Relaxed structures: V5Al

In V5Al, one V atom in 20 (site 1 of 3) was replaced by Nb or Mo. All runs used one cell of 24 atoms, in which the atoms and the lattice relaxed.

V5Al (started in C2/m), relaxed in r2SCAN+rVV10:
{"group": "Cmmm", "cell": {"a": 4.31, "b": 12.344, "c": 3.041}, "sites": [["Al", "2c", 0, 0.5, 0.5], ["V", "2a", 0, 0, 0], ["V", "4i", 0, 0.3205, 0], ["V", "4j", 0, 0.162, 0.5]]}

V5Al (started in C2/m), relaxed in HSE12:
{"group": "Cmmm", "cell": {"a": 4.328, "b": 12.225, "c": 3.03}, "sites": [["Al", "2c", 0, 0.5, 0.5], ["V", "2a", 0, 0, 0], ["V", "4i", 0, 0.318, 0], ["V", "4j", 0, 0.1624, 0.5]]}

Nb substituting for V (site 1 of 3) in V5Al (C2/m), 1 in 20, relaxed in r2SCAN:
{"group": "C2/m", "cell": {"a": 7.524, "b": 12.412, "c": 7.523, "beta": 109.31}, "sites": [["Al", "4i", 0.1148, 0.5, 0.873], ["Al", "4i", 0.1268, 0, 0.3851], ["Nb", "2a", 0, 0, 0], ["V", "2d", 0, 0.5, 0.5], ["V", "4g", 0, 0.3192, 0], ["V", "4h", 0, 0.1809, 0.5], ["V", "4i", 0.2476, 0, 0.7522], ["V", "8j", 0.1255, 0.3381, 0.3753], ["V", "8j", 0.1277, 0.1659, 0.8713], ["V", "8j", 0.248, 0.3217, 0.7477]]}

Nb substituting for V (site 1 of 3) in V5Al (C2/m), 1 in 20, relaxed in PBEsol:
{"group": "C2/m", "cell": {"a": 7.473, "b": 12.313, "c": 7.473, "beta": 109.28}, "sites": [["Al", "4i", 0.1148, 0.5, 0.8729], ["Al", "4i", 0.1268, 0, 0.3853], ["Nb", "2a", 0, 0, 0], ["V", "2d", 0, 0.5, 0.5], ["V", "4g", 0, 0.3191, 0], ["V", "4h", 0, 0.1811, 0.5], ["V", "4i", 0.2476, 0, 0.7524], ["V", "8j", 0.1255, 0.3377, 0.3753], ["V", "8j", 0.1276, 0.166, 0.8714], ["V", "8j", 0.2484, 0.3219, 0.7477]]}

Nb substituting for V (site 1 of 3) in V5Al (C2/m), 1 in 20, relaxed in r2SCAN+rVV10:
{"group": "C2/m", "cell": {"a": 7.505, "b": 12.382, "c": 7.506, "beta": 109.28}, "sites": [["Al", "4i", 0.1148, 0.5, 0.8729], ["Al", "4i", 0.1269, 0, 0.3851], ["Nb", "2a", 0, 0, 0], ["V", "2d", 0, 0.5, 0.5], ["V", "4g", 0, 0.3193, 0], ["V", "4h", 0, 0.1808, 0.5], ["V", "4i", 0.2475, 0, 0.7523], ["V", "8j", 0.1256, 0.3381, 0.3753], ["V", "8j", 0.1276, 0.166, 0.8713], ["V", "8j", 0.248, 0.3217, 0.7477]]}

Nb substituting for V (site 1 of 3) in V5Al (C2/m), 1 in 20, relaxed in HSE06:
{"group": "C2/m", "cell": {"a": 7.504, "b": 12.3, "c": 7.507, "beta": 108.83}, "sites": [["Al", "4i", 0.1152, 0.5, 0.8731], ["Al", "4i", 0.1274, 0, 0.384], ["Nb", "2a", 0, 0, 0], ["V", "2d", 0, 0.5, 0.5], ["V", "4g", 0, 0.3174, 0], ["V", "4h", 0, 0.183, 0.5], ["V", "4i", 0.2475, 0, 0.7513], ["V", "8j", 0.1256, 0.3379, 0.3756], ["V", "8j", 0.1278, 0.1669, 0.8707], ["V", "8j", 0.2472, 0.3186, 0.7492]]}

Nb substituting for V (site 1 of 3) in V5Al (C2/m), 1 in 20, relaxed in HSE12:
{"group": "C2/m", "cell": {"a": 7.499, "b": 12.269, "c": 7.501, "beta": 108.84}, "sites": [["Al", "4i", 0.1154, 0.5, 0.8734], ["Al", "4i", 0.1275, 0, 0.3837], ["Nb", "2a", 0, 0, 0], ["V", "2d", 0, 0.5, 0.5], ["V", "4g", 0, 0.3173, 0], ["V", "4h", 0, 0.1832, 0.5], ["V", "4i", 0.2477, 0, 0.7509], ["V", "8j", 0.1255, 0.3377, 0.3758], ["V", "8j", 0.128, 0.1671, 0.8703], ["V", "8j", 0.2469, 0.3182, 0.75]]}

Mo substituting for V (site 1 of 3) in V5Al (C2/m), 1 in 20, relaxed in r2SCAN:
{"group": "C2/m", "cell": {"a": 7.5, "b": 12.41, "c": 7.499, "beta": 109.88}, "sites": [["Al", "4i", 0.1223, 0.5, 0.8745], ["Al", "4i", 0.1239, 0, 0.3791], ["Mo", "2a", 0, 0, 0], ["V", "2d", 0, 0.5, 0.5], ["V", "4g", 0, 0.3203, 0], ["V", "4h", 0, 0.1804, 0.5], ["V", "4i", 0.2486, 0.5, 0.2492], ["V", "8j", 0.1245, 0.3381, 0.3745], ["V", "8j", 0.1264, 0.1626, 0.8747], ["V", "8j", 0.2498, 0.3221, 0.7472]]}

Mo substituting for V (site 1 of 3) in V5Al (C2/m), 1 in 20, relaxed in PBEsol:
{"group": "C2/m", "cell": {"a": 7.452, "b": 12.311, "c": 7.452, "beta": 109.92}, "sites": [["Al", "4i", 0.1217, 0.5, 0.8744], ["Al", "4i", 0.1241, 0, 0.3796], ["Mo", "2a", 0, 0, 0], ["V", "2d", 0, 0.5, 0.5], ["V", "4g", 0, 0.3201, 0], ["V", "4h", 0, 0.1805, 0.5], ["V", "4i", 0.2491, 0.5, 0.2488], ["V", "8j", 0.1245, 0.3378, 0.3745], ["V", "8j", 0.1265, 0.163, 0.8746], ["V", "8j", 0.2499, 0.3223, 0.7472]]}

Mo substituting for V (site 1 of 3) in V5Al (C2/m), 1 in 20, relaxed in r2SCAN+rVV10:
{"group": "C2/m", "cell": {"a": 7.48, "b": 12.383, "c": 7.48, "beta": 109.83}, "sites": [["Al", "4i", 0.1222, 0.5, 0.8745], ["Al", "4i", 0.124, 0, 0.3792], ["Mo", "2a", 0, 0, 0], ["V", "2d", 0, 0.5, 0.5], ["V", "4g", 0, 0.3203, 0], ["V", "4h", 0, 0.1804, 0.5], ["V", "4i", 0.2487, 0.5, 0.2493], ["V", "8j", 0.1245, 0.3381, 0.3745], ["V", "8j", 0.1264, 0.1626, 0.8747], ["V", "8j", 0.2499, 0.3221, 0.7472]]}

Mo substituting for V (site 1 of 3) in V5Al (C2/m), 1 in 20, relaxed in HSE06:
{"group": "C2/m", "cell": {"a": 7.47, "b": 12.317, "c": 7.471, "beta": 109.26}, "sites": [["Al", "4i", 0.1232, 0.5, 0.8752], ["Al", "4i", 0.1235, 0, 0.378], ["Mo", "2a", 0, 0, 0], ["V", "2d", 0, 0.5, 0.5], ["V", "4g", 0, 0.318, 0], ["V", "4h", 0, 0.1826, 0.5], ["V", "4i", 0.2479, 0.5, 0.2503], ["V", "8j", 0.1243, 0.3377, 0.3748], ["V", "8j", 0.1265, 0.163, 0.8743], ["V", "8j", 0.2493, 0.1804, 0.2522]]}

Mo substituting for V (site 1 of 3) in V5Al (C2/m), 1 in 20, relaxed in HSE12:
{"group": "C2/m", "cell": {"a": 7.459, "b": 12.293, "c": 7.46, "beta": 109.2}, "sites": [["Al", "4i", 0.1234, 0, 0.3776], ["Al", "4i", 0.1234, 0.5, 0.8755], ["Mo", "2a", 0, 0, 0], ["V", "2d", 0, 0.5, 0.5], ["V", "4g", 0, 0.3176, 0], ["V", "4h", 0, 0.1827, 0.5], ["V", "4i", 0.2478, 0.5, 0.2508], ["V", "8j", 0.1244, 0.3376, 0.375], ["V", "8j", 0.1265, 0.1631, 0.874], ["V", "8j", 0.249, 0.1808, 0.2517]]}
